Relaxed structures: CuSbS2

One point defect at a time was put into CuSbS2: S vacancy (3-fold site); S vacancy (4-fold site); Sb vacancy. The perfect cell has 32 atoms. Its lattice was held, and the atoms relaxed.

CuSbS2 (P-1), relaxed in r2SCAN:
{"group": "P-1", "cell": {"a": 4.748, "b": 6.346, "c": 12.615, "alpha": 101.06, "beta": 90.0, "gamma": 111.97}, "sites": [["Cu", "1a", 0, 0, 0], ["Cu", "1b", 0, 0, 0.5], ["Cu", "2i", 0.4834, 0.0002, 0.25], ["S", "2i", 0.0806, 0.7366, 0.8034], ["S", "2i", 0.1692, 0.8067, 0.092], ["S", "2i", 0.3439, 0.2631, 0.6965], ["S", "2i", 0.3624, 0.1934, 0.4081], ["Sb", "2i", 0.1889, 0.5017, 0.3802], ["Sb", "2i", 0.3126, 0.5015, 0.8801]]}

CuSbS2 (P-1), relaxed in PBEsol:
{"group": "P-1", "cell": {"a": 4.606, "b": 6.257, "c": 12.36, "alpha": 103.37, "beta": 90.0, "gamma": 111.6}, "sites": [["Cu", "1a", 0, 0, 0], ["Cu", "1b", 0, 0, 0.5], ["Cu", "2i", 0.4942, 0.0004, 0.25], ["S", "2i", 0.0711, 0.7452, 0.808], ["S", "2i", 0.169, 0.798, 0.0898], ["S", "2i", 0.3257, 0.2543, 0.6918], ["S", "2i", 0.3707, 0.2021, 0.4102], ["Sb", "2i", 0.1922, 0.5241, 0.3875], ["Sb", "2i", 0.3315, 0.5237, 0.8873]]}

CuSbS2 (P-1), relaxed in r2SCAN+D3(BJ)-ATM:
{"group": "P-1", "cell": {"a": 4.687, "b": 6.299, "c": 12.511, "alpha": 101.98, "beta": 90.0, "gamma": 111.84}, "sites": [["Cu", "1a", 0, 0, 0], ["Cu", "1b", 0, 0, 0.5], ["Cu", "2i", 0.4864, 0.0002, 0.25], ["S", "2i", 0.0764, 0.7389, 0.8046], ["S", "2i", 0.1683, 0.8024, 0.0909], ["S", "2i", 0.3373, 0.2608, 0.6953], ["S", "2i", 0.3658, 0.1978, 0.4091], ["Sb", "2i", 0.1916, 0.5108, 0.383], ["Sb", "2i", 0.3189, 0.5105, 0.8829]]}

A neutral S vacancy (3-fold site) in CuSbS2 (P-1), 32-atom cell, relaxed in r2SCAN:
31
Lattice="-5.8849 2.3738 -0.0275 5.8849 7.1214 0.0275 -3.2179 -2.3738 -12.3579" pbc="T T T"
Cu -2.485 2.098 -11.773
S -4.466 1.03 -11.283
S 1.181 3.599 -11.335
Sb -6.496 2.518 -11.049
Sb -0.614 5.238 -10.84
S -2.299 3.586 -10.046
S -8.037 0.899 -9.91
Cu -3.848 -0.015 -9.328
Cu -4.023 5.008 -9.33
S -5.668 3.522 -8.723
S 0.323 5.691 -8.608
Sb -1.459 2.721 -7.743
Sb -1.251 7.35 -7.595
S -3.285 1.143 -7.401
S -3.188 5.871 -7.329
Cu -4.905 2.501 -6.718
Cu 1.667 4.519 -5.598
S -0.001 5.915 -5.15
S -0.069 1.212 -5.039
Sb -1.987 -0.264 -4.625
Sb -1.89 4.396 -4.582
S -3.528 1.399 -3.654
S 2.454 3.673 -3.594
Cu 0.434 7.397 -3.558
Cu 0.74 2.239 -3.103
S -0.881 3.744 -2.392
S 4.735 6.023 -2.318
Sb -2.457 2.096 -1.424
S -4.414 3.615 -1.092
Sb 3.053 4.466 -0.979
Cu -0.248 -0.022 -0.506

A neutral S vacancy (3-fold site) in CuSbS2 (P-1), 32-atom cell, relaxed in PBEsol:
31
Lattice="-5.8167 2.3032 0.0918 5.8167 6.9097 -0.0918 -2.932 -2.3032 -11.9268" pbc="T T T"
Cu -2.32 2.026 -11.481
S 1.36 3.518 -11.019
S -4.216 0.948 -10.824
Sb -6.308 2.444 -10.668
Sb -0.463 5.176 -10.524
S -2.101 3.474 -9.75
S -7.75 0.771 -9.455
Cu -3.773 4.871 -8.966
Cu -3.584 -0.1 -8.913
S -5.394 3.416 -8.329
S 0.557 5.427 -8.275
Sb -1.178 2.706 -7.4
Sb -0.934 7.143 -7.228
S -3.036 1.075 -7.048
S -2.921 5.657 -7
Cu -4.749 2.313 -6.411
Cu 1.782 4.495 -5.554
S 0.079 5.751 -4.987
S -0.023 1.193 -4.944
Sb -2.028 -0.243 -4.61
Sb -1.817 4.169 -4.441
S 2.473 3.551 -3.593
S -3.429 1.475 -3.523
Cu 0.496 7.276 -3.467
Cu 0.763 2.177 -3.03
S 4.702 5.869 -2.369
S -0.75 3.701 -2.21
Sb -2.255 1.963 -1.241
S -4.306 3.469 -0.98
Sb 3.015 4.37 -1.046
Cu -0.243 0.016 -0.447

A neutral S vacancy (3-fold site) in CuSbS2 (P-1), 32-atom cell, relaxed in r2SCAN+D3(BJ)-ATM:
31
Lattice="-5.8472 2.3436 0.0218 5.8472 7.0308 -0.0218 -3.0945 -2.3436 -12.1826" pbc="T T T"
Cu -2.415 2.084 -11.667
S 1.246 3.574 -11.209
S -4.372 1.019 -11.106
Sb -6.429 2.492 -10.911
Sb -0.567 5.197 -10.718
S -2.22 3.536 -9.916
S -7.918 0.856 -9.73
Cu -3.743 -0.029 -9.166
Cu -3.928 4.955 -9.184
S -5.556 3.466 -8.571
S 0.4 5.599 -8.491
Sb -1.34 2.698 -7.609
Sb -1.139 7.268 -7.458
S -3.169 1.111 -7.251
S -3.08 5.78 -7.2
Cu -4.816 2.436 -6.588
Cu 1.691 4.487 -5.585
S 0.02 5.841 -5.101
S -0.035 1.199 -4.986
Sb -1.973 -0.259 -4.598
Sb -1.862 4.308 -4.525
S -3.459 1.401 -3.569
S 2.464 3.627 -3.591
Cu 0.494 7.29 -3.503
Cu 0.759 2.207 -3.054
S -0.821 3.736 -2.323
S -1.107 8.27 -2.322
Sb -2.338 2.052 -1.327
S -4.345 3.548 -1.028
Sb 3.033 4.439 -1.008
Cu -0.264 0.011 -0.504

A neutral S vacancy (4-fold site) in CuSbS2 (P-1), 32-atom cell, relaxed in r2SCAN:
31
Lattice="-5.8849 2.3738 -0.0275 5.8849 7.1214 0.0275 -3.2179 -2.3738 -12.3579" pbc="T T T"
S -4.705 1.183 -11.186
S 1.359 3.577 -11.165
Sb -0.573 5.047 -10.826
Sb -6.815 2.252 -10.48
S -2.127 3.399 -9.831
Cu -3.763 4.932 -9.277
Cu -4.053 0.547 -9.146
S -5.517 3.528 -8.642
S 0.37 5.933 -8.571
Sb -7.137 0.575 -7.905
Sb -1.233 2.761 -7.581
S -3.092 6.083 -7.411
S -3.064 1.11 -7.262
Cu -4.829 2.388 -6.732
Cu 1.184 4.949 -6.53
S 0.039 1.119 -5.007
S 0.045 5.97 -4.933
Sb -1.832 -0.421 -4.626
Sb -1.87 4.512 -4.63
S -3.444 1.259 -3.721
S 2.426 3.717 -3.58
Cu 0.768 2.182 -3.099
Cu 0.785 6.954 -2.96
S -0.962 3.576 -2.398
S -0.978 8.334 -2.314
Sb -2.624 1.954 -1.481
Sb 3.271 4.342 -1.273
S -4.432 3.579 -1.13
S 1.384 5.927 -0.977
Cu -0.389 4.694 -0.424
Cu 5.77 7.037 -0.283

A neutral S vacancy (4-fold site) in CuSbS2 (P-1), 32-atom cell, relaxed in PBEsol:
31
Lattice="-5.8167 2.3032 0.0918 5.8167 6.9097 -0.0918 -2.932 -2.3032 -11.9268" pbc="T T T"
S 1.569 3.503 -10.859
S -4.442 1.139 -10.788
Sb -0.485 4.892 -10.581
Sb -6.611 2.256 -10.219
S -1.91 3.215 -9.464
Cu -3.498 4.736 -8.912
Cu -3.822 0.519 -8.763
S -5.234 3.353 -8.285
S 0.517 5.772 -8.315
Sb -6.923 0.645 -7.558
Sb -0.886 2.682 -7.175
S -2.922 5.856 -7.019
S -2.787 1.032 -6.913
Cu -4.61 2.198 -6.407
Cu 1.165 4.702 -6.379
S 0.133 1.07 -4.905
S 0.07 5.846 -4.828
Sb -1.931 4.452 -4.602
Sb -1.794 -0.494 -4.537
S -3.342 1.235 -3.589
S 2.416 3.733 -3.514
Cu 0.814 2.175 -3.051
Cu 0.863 6.748 -2.888
S -0.903 3.508 -2.337
S -0.866 8.094 -2.192
Sb -2.453 1.848 -1.333
Sb 3.393 4.155 -1.159
S -4.298 3.516 -0.998
S 1.443 5.751 -0.927
Cu -0.355 4.588 -0.385
Cu -0.1 0.005 -0.285

A neutral S vacancy (4-fold site) in CuSbS2 (P-1), 32-atom cell, relaxed in r2SCAN+D3(BJ)-ATM:
31
Lattice="-5.8472 2.3436 0.0218 5.8472 7.0308 -0.0218 -3.0945 -2.3436 -12.1826" pbc="T T T"
S -4.595 1.167 -11.022
S 1.439 3.545 -11.043
Sb -0.539 4.975 -10.733
Sb -6.729 2.23 -10.349
S -2.037 3.318 -9.691
Cu -3.654 4.848 -9.131
Cu -3.929 0.508 -9.005
S -5.401 3.454 -8.497
S 0.436 5.843 -8.475
Sb -7.023 0.572 -7.754
Sb -1.102 2.723 -7.431
S -3.001 5.972 -7.251
S -2.948 1.075 -7.123
Cu -4.73 2.31 -6.591
Cu 1.201 4.846 -6.459
S 0.067 1.111 -4.969
S 0.06 5.907 -4.89
Sb -1.82 -0.429 -4.592
Sb -1.883 4.478 -4.611
S -3.401 1.261 -3.666
S 2.426 3.716 -3.557
Cu 0.785 2.176 -3.081
Cu 0.809 6.87 -2.929
S -0.938 3.552 -2.375
S -0.938 8.249 -2.272
Sb -2.557 1.925 -1.425
Sb 3.319 4.279 -1.24
S -4.368 3.559 -1.072
S 1.41 5.859 -0.95
Cu -0.392 4.672 -0.406
Cu -0.096 -0.042 -0.279

A neutral Sb vacancy in CuSbS2 (P-1), 32-atom cell, relaxed in r2SCAN:
31
Lattice="-5.8849 2.3738 -0.0275 5.8849 7.1214 0.0275 -3.2179 -2.3738 -12.3579" pbc="T T T"
Cu -2.947 2.69 -11.741
S -4.526 1.237 -11.234
S 1.392 3.551 -11.148
Sb -6.393 2.771 -10.764
Sb -0.459 5.131 -10.807
S -2.134 -1.251 -9.865
S -1.992 3.503 -9.855
Cu -3.839 0.23 -9.293
Cu -3.686 4.874 -9.256
S -5.299 3.293 -8.576
S 0.304 6.024 -8.508
Sb -1.374 7.682 -7.515
S -2.972 0.991 -7.256
S -3.225 6.03 -7.344
Sb -0.851 2.247 -7.021
Cu 0.983 4.899 -6.595
Cu -4.102 2.084 -5.687
S 0.093 0.999 -5.088
S -0.225 6.038 -5.11
Sb -2.176 4.564 -4.83
S -3.469 0.954 -3.841
S 2.18 3.866 -3.811
Cu 0.51 2.321 -3.268
Cu 0.582 6.994 -3.085
S -1.227 3.735 -2.639
S -1.148 8.284 -2.45
Sb -2.837 2.065 -1.759
Sb 3.099 4.36 -1.542
S -4.728 3.609 -1.353
S 1.321 6.024 -1.097
Cu 5.59 6.85 -0.57

A neutral Sb vacancy in CuSbS2 (P-1), 32-atom cell, relaxed in PBEsol:
31
Lattice="-5.8167 2.3032 0.0918 5.8167 6.9097 -0.0918 -2.932 -2.3032 -11.9268" pbc="T T T"
Cu -2.755 2.47 -11.49
S -4.357 1.099 -10.902
S 1.467 3.315 -10.868
Sb -6.312 2.624 -10.601
Sb -0.4 4.96 -10.529
S -2.101 -1.399 -9.833
S -1.89 3.269 -9.545
Cu -3.689 0.052 -8.994
Cu -3.636 4.554 -8.898
S -5.229 3.01 -8.298
S 0.469 5.645 -8.192
Sb -1.141 7.344 -7.253
S -2.845 0.83 -7.015
Sb -0.782 2.201 -6.964
S -3.069 5.73 -7.04
Cu 1.301 4.695 -6.02
Cu -3.912 2.07 -5.513
S 0.26 1.051 -4.977
S -0.154 5.994 -4.945
Sb -2.122 4.395 -4.747
S 2.283 3.91 -3.855
S -3.279 0.965 -3.669
Cu 0.666 2.394 -3.184
Cu 0.619 6.99 -2.981
S -1.053 3.753 -2.484
S 4.918 6.081 -2.187
Sb -2.588 2.039 -1.572
Sb 3.302 4.388 -1.47
S -4.477 3.659 -1.154
S 1.357 5.897 -1.06
Cu -0.019 -0.015 -0.076

A neutral Sb vacancy in CuSbS2 (P-1), 32-atom cell, relaxed in r2SCAN+D3(BJ)-ATM:
31
Lattice="-5.8472 2.3436 0.0218 5.8472 7.0308 -0.0218 -3.0945 -2.3436 -12.1826" pbc="T T T"
Cu -2.855 2.609 -11.609
S -4.453 1.189 -11.105
S 1.438 3.484 -11.05
Sb -0.417 5.064 -10.694
Sb -6.335 2.714 -10.64
S -2.072 -1.28 -9.748
S -1.918 3.423 -9.713
Cu -3.759 0.208 -9.169
Cu -3.614 4.789 -9.12
S -5.222 3.225 -8.445
S 0.37 5.924 -8.395
Sb -1.272 7.597 -7.384
S -2.898 0.976 -7.153
S -3.125 5.93 -7.216
Sb -0.79 2.248 -6.962
Cu 1.053 4.807 -6.472
Cu -4.019 2.089 -5.595
S 0.123 0.99 -5.016
S -0.188 5.976 -5.046
Sb -2.142 4.496 -4.781
S -3.384 0.951 -3.76
S 2.205 3.848 -3.809
Cu 0.555 2.314 -3.211
Cu 0.619 6.934 -3.047
S -1.167 3.723 -2.571
S -1.103 8.23 -2.42
Sb -2.739 2.044 -1.671
Sb 3.144 4.314 -1.537
S -4.629 3.593 -1.246
S 1.339 5.951 -1.077
Cu 5.589 6.804 -0.57
